Relaxed structures: CaPd3V4O12

In CaPd3V4O12, one V atom in 8 was replaced by Ga, Mo or Ta. All runs used one cell of 40 atoms, in which the atoms and the lattice relaxed.

CaPd3V4O12 (Im-3), spin-polarized, relaxed in r2SCAN:
{"group": "Im-3", "cell": {"a": 7.39}, "sites": [["Ca", "2a", 0, 0, 0], ["O", "24g", 0, 0.1843, 0.2937], ["Pd", "6b", 0, 0, 0.5], ["V", "8c", 0.25, 0.25, 0.25]]}

CaPd3V4O12 (Im-3), spin-polarized, relaxed in PBEsol:
{"group": "Im-3", "cell": {"a": 7.354}, "sites": [["Ca", "2a", 0, 0, 0], ["O", "24g", 0, 0.1834, 0.2937], ["Pd", "6b", 0, 0, 0.5], ["V", "8c", 0.25, 0.25, 0.25]]}

Ga substituting for V in CaPd3V4O12 (Im-3), 1 in 8, spin-polarized, relaxed in r2SCAN:
{"group": "R-3", "cell": {"a": 10.458, "c": 12.802}, "sites": [["Ca", "6c", 0, 0, 0.2491], ["Ga", "3a", 0, 0, 0], ["O", "18f", 0.0245, 0.159, 0.4094], ["O", "18f", 0.027, 0.1643, 0.9067], ["O", "18f", 0.0349, 0.2571, 0.712], ["O", "18f", 0.0375, 0.257, 0.2133], ["Pd", "18f", 0.0005, 0.4995, 0.2495], ["V", "3b", 0, 0, 0.5], ["V", "9d", 0, 0.5, 0.5], ["V", "9e", 0, 0.5, 0]]}

Ga substituting for V in CaPd3V4O12 (Im-3), 1 in 8, spin-polarized, relaxed in PBEsol:
{"group": "R-3", "cell": {"a": 10.411, "c": 12.74}, "sites": [["Ca", "6c", 0, 0, 0.2489], ["Ga", "3a", 0, 0, 0], ["O", "18f", 0.0247, 0.1592, 0.4089], ["O", "18f", 0.0251, 0.1639, 0.9064], ["O", "18f", 0.0364, 0.2574, 0.7122], ["O", "18f", 0.0372, 0.2569, 0.2133], ["Pd", "18f", 0.0006, 0.5004, 0.2496], ["V", "3b", 0, 0, 0.5], ["V", "9d", 0, 0.5, 0.5], ["V", "9e", 0, 0.5, 0]]}

Mo substituting for V in CaPd3V4O12 (Im-3), 1 in 8, spin-polarized, relaxed in r2SCAN:
{"group": "R-3", "cell": {"a": 10.507, "c": 12.855}, "sites": [["Ca", "6c", 0, 0, 0.2549], ["Mo", "3a", 0, 0, 0], ["O", "18f", 0.0218, 0.1578, 0.9091], ["O", "18f", 0.026, 0.1593, 0.4089], ["O", "18f", 0.0371, 0.2588, 0.2135], ["O", "18f", 0.0388, 0.2573, 0.7141], ["Pd", "18f", 0.0033, 0.5028, 0.2499], ["V", "3b", 0, 0, 0.5], ["V", "9d", 0, 0.5, 0.5], ["V", "9e", 0, 0.5, 0]]}

Mo substituting for V in CaPd3V4O12 (Im-3), 1 in 8, spin-polarized, relaxed in PBEsol (doubtful):
{"group": "R-3", "cell": {"a": 10.427, "c": 12.815}, "sites": [["Ca", "6c", 0, 0, 0.2546], ["Mo", "3a", 0, 0, 0], ["O", "18f", 0.0235, 0.16, 0.9078], ["O", "18f", 0.0264, 0.1594, 0.4089], ["O", "18f", 0.0359, 0.2571, 0.2135], ["O", "18f", 0.0379, 0.2572, 0.7138], ["Pd", "18f", 0.0025, 0.5017, 0.2493], ["V", "3b", 0, 0, 0.5], ["V", "9d", 0, 0.5, 0.5], ["V", "9e", 0, 0.5, 0]]}

Ta substituting for V in CaPd3V4O12 (Im-3), 1 in 8, spin-polarized, relaxed in r2SCAN:
{"group": "R-3", "cell": {"a": 10.512, "c": 12.901}, "sites": [["Ca", "6c", 0, 0, 0.2548], ["O", "18f", 0.0216, 0.1592, 0.9067], ["O", "18f", 0.0272, 0.1602, 0.4088], ["O", "18f", 0.0352, 0.258, 0.2129], ["O", "18f", 0.0379, 0.2569, 0.7129], ["Pd", "18f", 0.0039, 0.5043, 0.2499], ["Ta", "3a", 0, 0, 0], ["V", "3b", 0, 0, 0.5], ["V", "9d", 0, 0.5, 0.5], ["V", "9e", 0, 0.5, 0]]}

Ta substituting for V in CaPd3V4O12 (Im-3), 1 in 8, spin-polarized, relaxed in PBEsol:
{"group": "R-3", "cell": {"a": 10.456, "c": 12.84}, "sites": [["Ca", "6c", 0, 0, 0.2444], ["O", "18f", 0.0215, 0.8619, 0.4054], ["O", "18f", 0.0263, 0.8667, 0.9089], ["O", "18f", 0.0363, 0.778, 0.7131], ["O", "18f", 0.0384, 0.7814, 0.2129], ["Pd", "18f", 0.0032, 0.4991, 0.7498], ["Ta", "3b", 0, 0, 0.5], ["V", "3a", 0, 0, 0], ["V", "9d", 0, 0.5, 0.5], ["V", "9e", 0, 0.5, 0]]}
